Relaxed structures: Pb2SSe

The crystal structure of Pb2SSe was changed from Pmn21 to R-3m or P4/mmm. The composition was held, and the atoms and the lattice relaxed within each structure's symmetry.

Pb2SSe (Pmn21), relaxed in LDA (CP2K):
{"group": "Pmn2_1", "cell": {"a": 4.17, "b": 11.836, "c": 4.175}, "sites": [["Pb", "2a", 0, 0.3688, 0.2476], ["Pb", "2a", 0, 0.879, 0.2417], ["S", "2a", 0, 0.1254, 0.2565], ["Se", "2a", 0, 0.6277, 0.2542]]}
